Relaxed structures: BaCaF2

Films of BaCaF2 with (10-10) faces were cut to different thicknesses. Each has the bulk's composition, and bare surfaces. Indices refer to the conventional cell of the ordered crystal (R-3m). The in-plane lattice was held at the bulk's, and all atoms relaxed.

BaCaF2 (R-3m), relaxed in r2SCAN+SOC:
{"group": "R-3m", "cell": {"a": 4.392, "c": 18.901}, "sites": [["Ba", "3a", 0, 0, 0], ["Ca", "3b", 0, 0, 0.5], ["F", "6c", 0, 0, 0.3811]]}

The (10-10) surface of BaCaF2 (R-3m), 3.8 Å film, relaxed in r2SCAN:
12
Lattice="4.3918 0 0 0 18.9059 0 0 0 15.5071" pbc="T T F"
Ca 2.196 15.202 5.532
F 2.196 17.331 5.562
F 2.196 13.223 6.445
F 0 5.378 7.599
Ba 2.196 18.623 7.574
Ca 0 3.151 7.754
Ba 0 12.604 7.754
F 0 0.923 7.908
Ba 2.196 6.585 7.933
F 2.196 11.985 9.062
F 2.196 7.877 9.945
Ca 2.196 10.006 9.975

The (10-10) surface of BaCaF2 (R-3m), 3.8 Å film, relaxed in PBEsol:
12
Lattice="4.3423 0 0 0 18.7718 0 0 0 15.5071" pbc="T T F"
Ca 2.171 15.087 5.559
F 2.171 17.204 5.559
F 2.171 13.109 6.445
Ba 2.171 18.495 7.542
F 0 5.34 7.588
Ca 0 3.129 7.754
Ba 0 12.515 7.754
F 0 0.917 7.919
Ba 2.171 6.535 7.965
F 2.171 11.92 9.062
F 2.171 7.826 9.949
Ca 2.171 9.942 9.948

The (10-10) surface of BaCaF2 (R-3m), 3.8 Å film, relaxed in r2SCAN+SOC:
12
Lattice="4.3916 0 0 0 18.9026 0 0 0 15.5071" pbc="T T F"
Ca 2.196 15.2 5.532
F 2.196 17.328 5.561
F 2.196 13.221 6.446
F 0 5.378 7.605
Ba 2.196 18.619 7.572
Ca 0 3.15 7.754
Ba 0 12.602 7.754
F 0 0.923 7.902
Ba 2.196 6.584 7.935
F 2.196 11.982 9.061
F 2.196 7.876 9.946
Ca 2.196 10.004 9.975

The (10-10) surface of BaCaF2 (R-3m), 5.0 Å film, relaxed in r2SCAN:
16
Lattice="4.3918 0 0 0 18.9059 0 0 0 16.7606" pbc="T T F"
F 2.196 17.323 6.293
Ca 0 3.574 6.732
Ba 2.196 7.016 6.703
Ca 2.196 15.28 6.852
F 0 1.462 7.011
F 0 5.809 7.409
F 2.196 13.188 7.523
Ba 2.196 0.245 7.937
Ba 0 12.358 8.823
F 0 18.322 9.237
F 2.196 6.795 9.351
F 2.196 11.142 9.75
Ca 0 16.23 9.908
Ca 2.196 9.03 10.028
Ba 0 5.588 10.057
F 0 14.187 10.467

The (10-10) surface of BaCaF2 (R-3m), 5.0 Å film, relaxed in PBEsol:
16
Lattice="4.3423 0 0 0 18.7718 0 0 0 16.7606" pbc="T T F"
F 2.171 17.194 6.31
Ba 2.171 6.969 6.712
Ca 0 3.549 6.768
Ca 2.171 15.168 6.878
F 0 1.446 7.003
F 0 5.776 7.419
F 2.171 13.086 7.534
Ba 2.171 0.239 7.927
Ba 0 12.275 8.833
F 0 18.2 9.227
F 2.171 6.739 9.342
F 2.171 11.069 9.758
Ca 0 16.118 9.883
Ba 0 5.546 10.049
Ca 2.171 8.965 9.992
F 0 14.092 10.451

The (10-10) surface of BaCaF2 (R-3m), 5.0 Å film, relaxed in r2SCAN+SOC:
16
Lattice="4.3916 0 0 0 18.9026 0 0 0 16.7606" pbc="T T F"
F 2.196 17.321 6.294
Ca 0 3.573 6.733
Ba 2.196 7.013 6.704
Ca 2.196 15.278 6.852
F 0 1.461 7.012
F 0 5.808 7.41
F 2.196 13.186 7.523
Ba 2.196 0.245 7.939
Ba 0 12.356 8.822
F 0 18.318 9.238
F 2.196 6.793 9.351
F 2.196 11.141 9.748
Ca 0 16.226 9.909
Ca 2.196 9.029 10.028
Ba 0 5.589 10.057
F 0 14.183 10.467

The (10-10) surface of BaCaF2 (R-3m), 6.3 Å film, relaxed in r2SCAN:
20
Lattice="4.3918 0 0 0 18.9059 0 0 0 18.0141" pbc="T T F"
F 2.196 13.274 6.264
Ca 2.196 15.482 6.648
Ba 2.196 6.505 6.8
F 2.196 17.546 6.863
Ba 0 12.342 7.356
F 0 5.759 7.863
Ca 0 3.439 8.039
F 0 1.334 8.253
F 2.196 11.639 8.755
Ba 2.196 0 9.007
Ca 2.196 9.453 9.007
F 2.196 7.267 9.259
F 0 17.572 9.761
Ca 0 15.466 9.976
F 0 13.147 10.151
Ba 0 6.564 10.658
F 2.196 1.36 11.151
Ba 2.196 12.401 11.214
Ca 2.196 3.424 11.366
F 2.196 5.632 11.751

The (10-10) surface of BaCaF2 (R-3m), 6.3 Å film, relaxed in PBEsol:
20
Lattice="4.3423 0 0 0 18.7718 0 0 0 18.0141" pbc="T T F"
F 2.171 13.169 6.274
Ca 2.171 15.365 6.663
Ba 2.171 6.462 6.821
F 2.171 17.413 6.893
Ba 0 12.261 7.372
F 0 5.723 7.87
Ca 0 3.419 8.064
F 0 1.325 8.247
F 2.171 11.558 8.757
Ba 2.171 0 9.007
Ca 2.171 9.386 9.007
F 2.171 7.213 9.257
F 0 17.447 9.767
Ca 0 15.353 9.95
F 0 13.049 10.144
Ba 0 6.511 10.642
F 2.171 1.358 11.121
Ba 2.171 12.31 11.193
Ca 2.171 3.407 11.351
F 2.171 5.603 11.74

The (10-10) surface of BaCaF2 (R-3m), 6.3 Å film, relaxed in r2SCAN+SOC:
20
Lattice="4.3916 0 0 0 18.9026 0 0 0 18.0141" pbc="T T F"
F 2.196 13.272 6.267
Ca 2.196 15.48 6.652
Ba 2.196 6.502 6.8
F 2.196 17.543 6.863
Ba 0 12.34 7.357
F 0 5.758 7.862
Ca 0 3.438 8.036
F 0 1.333 8.253
F 2.196 11.637 8.755
Ba 2.196 0 9.007
Ca 2.196 9.451 9.007
F 2.196 7.265 9.259
F 0 17.57 9.762
Ca 0 15.464 9.978
F 0 13.144 10.152
Ba 0 6.563 10.657
F 2.196 1.359 11.151
Ba 2.196 12.4 11.214
Ca 2.196 3.423 11.362
F 2.196 5.63 11.747

The (10-10) surface of BaCaF2 (R-3m), 7.5 Å film, relaxed in r2SCAN:
24
Lattice="4.3918 0 0 0 18.9059 0 0 0 19.2676" pbc="T T F"
Ca 2.196 15.184 6.233
F 2.196 17.304 6.175
F 2.196 12.971 6.489
Ba 2.196 6.72 7.4
F 0 1.325 7.505
Ba 0 12.161 7.705
Ba 2.196 0.007 8.039
Ca 0 3.441 7.96
F 0 5.724 8.325
F 2.196 11.67 9.23
F 0 17.909 9.36
Ca 0 15.666 9.458
Ca 2.196 9.541 9.81
F 2.196 7.299 9.908
F 0 13.538 10.037
F 2.196 0.578 10.942
Ba 0 6.295 11.228
Ca 2.196 2.861 11.308
Ba 2.196 13.047 11.563
F 2.196 4.977 11.762
Ba 0 18.488 11.868
F 0 12.236 12.779
Ca 0 10.023 13.035
F 0 7.904 13.092

The (10-10) surface of BaCaF2 (R-3m), 7.5 Å film, relaxed in PBEsol:
24
Lattice="4.3423 0 0 0 18.7718 0 0 0 19.2676" pbc="T T F"
F 2.171 17.17 6.204
Ca 2.171 15.063 6.274
F 2.171 12.858 6.512
Ba 2.171 6.688 7.441
F 0 1.333 7.496
Ba 0 12.068 7.732
Ba 2.171 0.008 8.036
Ca 0 3.427 7.977
F 0 5.693 8.358
F 2.171 11.583 9.246
F 0 17.791 9.336
Ca 0 15.56 9.438
Ca 2.171 9.469 9.83
F 2.171 7.238 9.932
F 0 13.446 10.022
F 2.171 0.565 10.91
Ba 0 6.249 11.232
Ca 2.171 2.83 11.29
Ba 2.171 12.961 11.536
F 2.171 4.924 11.771
Ba 0 18.341 11.827
F 0 12.171 12.755
Ca 0 9.966 12.994
F 0 7.859 13.063

The (10-10) surface of BaCaF2 (R-3m), 7.5 Å film, relaxed in r2SCAN+SOC:
24
Lattice="4.3916 0 0 0 18.9026 0 0 0 19.2676" pbc="T T F"
Ca 2.196 15.184 6.234
F 2.196 17.303 6.177
F 2.196 12.971 6.49
Ba 2.196 6.718 7.397
F 0 1.323 7.507
Ba 0 12.16 7.705
Ba 2.196 0.007 8.042
Ca 0 3.44 7.959
F 0 5.722 8.321
F 2.196 11.669 9.23
F 0 17.906 9.364
Ca 0 15.664 9.46
Ca 2.196 9.54 9.808
F 2.196 7.297 9.904
F 0 13.535 10.038
F 2.196 0.578 10.947
Ba 0 6.294 11.226
Ca 2.196 2.861 11.309
Ba 2.196 13.044 11.563
F 2.196 4.977 11.76
Ba 0 18.486 11.871
F 0 12.232 12.777
Ca 0 10.02 13.034
F 0 7.901 13.091
